Relaxed structures: InGa2PAs2

In InGa2PAs2, one In atom in 4 was replaced by Zn, Cd or Pb. All runs used one cell of 24 atoms, in which the atoms and the lattice relaxed.

InGa2PAs2 (P3m1), relaxed in r2SCAN:
{"group": "P3m1", "cell": {"a": 4.058, "c": 9.994}, "sites": [["As", "1a", 0, 0, 0.0862], ["As", "1c", "2/3", "1/3", 0.7628], ["Ga", "1a", 0, 0, 0.3319], ["Ga", "1c", "2/3", "1/3", 0.0067], ["In", "1b", "1/3", "2/3", 0.659], ["P", "1b", "1/3", "2/3", 0.4035]]}

Zn substituting for In in InGa2PAs2 (P3m1), 1 in 4, relaxed in r2SCAN:
{"group": "P3m1", "cell": {"a": 8.012, "c": 9.988}, "sites": [["As", "1b", "1/3", "2/3", 0.917], ["As", "1c", "2/3", "1/3", 0.2349], ["As", "3d", 0.1557, 0.3114, 0.2404], ["As", "3d", 0.332, 0.166, 0.9111], ["Ga", "1b", "1/3", "2/3", 0.67], ["Ga", "1c", "2/3", "1/3", 0.9908], ["Ga", "3d", 0.1658, 0.3316, 0.9975], ["Ga", "3d", 0.3285, 0.1643, 0.665], ["In", "3d", 0.0061, 0.5031, 0.3409], ["P", "1a", 0, 0, 0.585], ["P", "3d", 0.0003, 0.5001, 0.5957], ["Zn", "1a", 0, 0, 0.3509]]}

Zn substituting for In in InGa2PAs2 (P3m1), 1 in 4, relaxed in PBE:
{"group": "P3m1", "cell": {"a": 8.109, "c": 10.101}, "sites": [["As", "1b", "1/3", "2/3", 0.9166], ["As", "1c", "2/3", "1/3", 0.2359], ["As", "3d", 0.1553, 0.3105, 0.2409], ["As", "3d", 0.3322, 0.1661, 0.9109], ["Ga", "1b", "1/3", "2/3", 0.6692], ["Ga", "1c", "2/3", "1/3", 0.9914], ["Ga", "3d", 0.1658, 0.3317, 0.9974], ["Ga", "3d", 0.3289, 0.1645, 0.6645], ["In", "3d", 0.0068, 0.5034, 0.3408], ["P", "1a", 0, 0, 0.5855], ["P", "3d", 0.0004, 0.5002, 0.5952], ["Zn", "1a", 0, 0, 0.3525]]}

Cd substituting for In in InGa2PAs2 (P3m1), 1 in 4, relaxed in r2SCAN:
{"group": "P3m1", "cell": {"a": 8.05, "c": 10.087}, "sites": [["As", "1b", "1/3", "2/3", 0.9101], ["As", "1c", "2/3", "1/3", 0.2376], ["As", "3d", 0.1632, 0.3264, 0.2334], ["As", "3d", 0.3351, 0.1675, 0.913], ["Cd", "1a", 0, 0, 0.3558], ["Ga", "1b", "1/3", "2/3", 0.6666], ["Ga", "1c", "2/3", "1/3", 0.9958], ["Ga", "3d", 0.1671, 0.3341, 0.9927], ["Ga", "3d", 0.3324, 0.1662, 0.6691], ["In", "3d", 0.0042, 0.5021, 0.341], ["P", "1a", 0, 0, 0.6025], ["P", "3d", 0.5, 0.0001, 0.5947]]}

Cd substituting for In in InGa2PAs2 (P3m1), 1 in 4, relaxed in PBE:
{"group": "P3m1", "cell": {"a": 8.151, "c": 10.197}, "sites": [["As", "1b", "1/3", "2/3", 0.9101], ["As", "1c", "2/3", "1/3", 0.2385], ["As", "3d", 0.1627, 0.3253, 0.2342], ["As", "3d", 0.3351, 0.1675, 0.9128], ["Cd", "1a", 0, 0, 0.3566], ["Ga", "1b", "1/3", "2/3", 0.6659], ["Ga", "1c", "2/3", "1/3", 0.996], ["Ga", "3d", 0.1671, 0.3342, 0.9928], ["Ga", "3d", 0.3325, 0.1663, 0.6684], ["In", "3d", 0.0047, 0.5023, 0.3411], ["P", "1a", 0, 0, 0.6023], ["P", "3d", 0, 0.5, 0.5943]]}

Pb substituting for In in InGa2PAs2 (P3m1), 1 in 4, relaxed in r2SCAN:
{"group": "P3m1", "cell": {"a": 8.171, "c": 10.066}, "sites": [["As", "1b", "1/3", "2/3", 0.9098], ["As", "1c", "2/3", "1/3", 0.2378], ["As", "3d", 0.1735, 0.347, 0.2322], ["As", "3d", 0.3349, 0.1674, 0.9151], ["Ga", "1b", "1/3", "2/3", 0.6655], ["Ga", "1c", "2/3", "1/3", 0.994], ["Ga", "3d", 0.1673, 0.3346, 0.9882], ["Ga", "3d", 0.3356, 0.1678, 0.67], ["In", "3d", 0.5017, 0.0034, 0.3442], ["P", "1a", 0, 0, 0.61], ["P", "3d", 0.5002, 0.0003, 0.5979], ["Pb", "1a", 0, 0, 0.34]]}

Pb substituting for In in InGa2PAs2 (P3m1), 1 in 4, relaxed in PBE:
{"group": "P3m1", "cell": {"a": 8.276, "c": 10.181}, "sites": [["As", "1b", "1/3", "2/3", 0.9111], ["As", "1c", "2/3", "1/3", 0.2372], ["As", "3d", 0.1742, 0.3484, 0.2344], ["As", "3d", 0.3339, 0.167, 0.9144], ["Ga", "1b", "1/3", "2/3", 0.6658], ["Ga", "1c", "2/3", "1/3", 0.9922], ["Ga", "3d", 0.1671, 0.3342, 0.9889], ["Ga", "3d", 0.3351, 0.1676, 0.6684], ["In", "3d", 0.5025, 0.0051, 0.3462], ["P", "1a", 0, 0, 0.6039], ["P", "3d", 0, 0.5, 0.5985], ["Pb", "1a", 0, 0, 0.3373]]}
